Relaxed structures: PtAuSn2

In PtAuSn2, every Pt atom was replaced by Ni, Rh or Pd. Each began in the structure of PtAuSn2, and the atoms and the lattice relaxed within its symmetry.

NiAuSn2 (P-3m1), held on the lattice of PtAuSn2, relaxed in PBE:
{"group": "P-3m1", "cell": {"a": 4.289, "c": 5.578}, "sites": [["Au", "1b", 0, 0, 0.5], ["Ni", "1a", 0, 0, 0], ["Sn", "2d", "1/3", "2/3", 0.2091]]}
